Relaxed structures: HfTiSi2

In HfTiSi2, every Ti atom was replaced by Zr, Nb, Ta or W. Each began in the structure of HfTiSi2, and the atoms and the lattice relaxed within its symmetry.

HfTiSi2 (Cmmm), unstable to distortion according to a learned potential, relaxed in PBE (VASP):
{"group": "Cmmm", "cell": {"a": 3.776, "b": 4.509, "c": 7.594}, "sites": [["Hf", "2a", 0, 0, 0], ["Si", "4l", 0, 0.5, 0.2625], ["Ti", "2d", 0, 0, 0.5]]}

HfZrSi2 (Cmmm), held on the lattice of HfTiSi2, relaxed in PBE (VASP):
{"group": "Cmmm", "cell": {"a": 3.776, "b": 4.509, "c": 7.594}, "sites": [["Hf", "2a", 0, 0, 0], ["Si", "4l", 0, 0.5, 0.2478], ["Zr", "2d", 0, 0, 0.5]]}
